Relaxed structures: Ba2AuP

The outermost plane of P on both faces of a (110) film of Ba2AuP was replaced by As, Sb or Bi. The film has 12 atoms in its cell. They relaxed, at the in-plane lattice that an earlier step gave it.

A (110) film of Ba2AuP, about 8 Å thick (on the ordered crystal's own axes), relaxed in PBEsol (our DFT code) (doubtful):
12
Lattice="5.47 0 0 0 7.7358 0 0 0 18.5006" pbc="T T F"
Au 2.735 3.868 6.528
Ba 0 1.875 6.564
Ba 0 5.861 6.564
P 2.735 0 6.674
Au 0 0 9.25
Ba 2.735 1.97 9.25
P 0 3.868 9.25
Ba 2.735 5.765 9.25
P 2.735 0 11.827
Ba 0 1.875 11.936
Ba 0 5.861 11.936
Au 2.735 3.868 11.973

A (110) film of Ba2AuP, about 8 Å thick (on the ordered crystal's own axes), relaxed in PBEsol+D3 (GPAW):
12
Lattice="5.47 0 0 0 7.7358 0 0 0 18.5006" pbc="T T F"
Ba 0 1.874 6.536
Au 2.735 3.868 6.516
Ba 0 5.862 6.536
P 2.735 0 6.656
Au 0 0 9.25
Ba 2.735 1.969 9.25
P 0 3.868 9.25
Ba 2.735 5.767 9.25
P 2.735 0 11.845
Ba 0 1.874 11.965
Au 2.735 3.868 11.985
Ba 0 5.862 11.965

A (110) film of Ba2AuP, about 8 Å thick (on the ordered crystal's own axes), with As for the outermost P, relaxed in PBEsol (our DFT code) (doubtful):
12
Lattice="5.47 0 0 0 7.7358 0 0 0 18.4438" pbc="T T F"
As 2.735 0 6.548
Ba 0 1.907 6.517
Au 2.735 3.868 6.501
Ba 0 5.829 6.517
Au 0 0 9.222
Ba 2.735 1.988 9.222
P 0 3.868 9.222
Ba 2.735 5.748 9.222
As 2.735 0 11.896
Ba 0 1.907 11.927
Au 2.735 3.868 11.943
Ba 0 5.829 11.927

A (110) film of Ba2AuP, about 8 Å thick (on the ordered crystal's own axes), with As for the outermost P, relaxed in PBEsol+D3 (GPAW):
12
Lattice="5.47 0 0 0 7.7358 0 0 0 18.4438" pbc="T T F"
As 2.735 0 6.533
Ba 0 1.907 6.489
Au 2.735 3.868 6.486
Ba 0 5.829 6.489
Au 0 0 9.222
Ba 2.735 1.986 9.222
P 0 3.868 9.222
Ba 2.735 5.75 9.222
As 2.735 0 11.911
Ba 0 1.907 11.954
Au 2.735 3.868 11.957
Ba 0 5.829 11.954

A (110) film of Ba2AuP, about 8 Å thick (on the ordered crystal's own axes), with Sb for the outermost P, relaxed in PBEsol (our DFT code) (doubtful):
12
Lattice="5.47 0 0 0 7.7358 0 0 0 18.4438" pbc="T T F"
Sb 2.735 0 6.313
Ba 0 1.996 6.487
Au 2.735 3.868 6.485
Ba 0 5.74 6.487
Au 0 0 9.222
Ba 2.735 2.011 9.222
P 0 3.868 9.222
Ba 2.735 5.724 9.222
Ba 0 1.996 11.957
Au 2.735 3.868 11.959
Ba 0 5.74 11.957
Sb 2.735 0 12.131

A (110) film of Ba2AuP, about 8 Å thick (on the ordered crystal's own axes), with Sb for the outermost P, relaxed in PBEsol+D3 (GPAW):
12
Lattice="5.47 0 0 0 7.7358 0 0 0 18.4438" pbc="T T F"
Sb 2.735 0 6.299
Ba 0 1.994 6.46
Au 2.735 3.868 6.477
Ba 0 5.742 6.46
Au 0 0 9.222
Ba 2.735 2.006 9.222
P 0 3.868 9.222
Ba 2.735 5.73 9.222
Ba 0 1.994 11.984
Au 2.735 3.868 11.967
Ba 0 5.742 11.984
Sb 2.735 0 12.145

A (110) film of Ba2AuP, about 8 Å thick (on the ordered crystal's own axes), with Bi for the outermost P, relaxed in PBEsol (our DFT code) (doubtful):
12
Lattice="5.47 0 0 0 7.7358 0 0 0 18.4438" pbc="T T F"
Bi 2.735 0 6.21
Ba 0 2.026 6.488
Au 2.735 3.868 6.483
Ba 0 5.709 6.488
Au 0 0 9.222
Ba 2.735 2.016 9.222
P 0 3.868 9.222
Ba 2.735 5.72 9.222
Ba 0 2.026 11.956
Au 2.735 3.868 11.961
Ba 0 5.709 11.956
Bi 2.735 0 12.234

A (110) film of Ba2AuP, about 8 Å thick (on the ordered crystal's own axes), with Bi for the outermost P, relaxed in PBEsol+D3 (GPAW):
12
Lattice="5.47 0 0 0 7.7358 0 0 0 18.4438" pbc="T T F"
Bi 2.735 0 6.196
Ba 0 2.025 6.462
Au 2.735 3.868 6.476
Ba 0 5.71 6.462
Au 0 0 9.222
Ba 2.735 2.01 9.222
P 0 3.868 9.222
Ba 2.735 5.726 9.222
Ba 0 2.025 11.982
Au 2.735 3.868 11.967
Ba 0 5.71 11.982
Bi 2.735 0 12.247
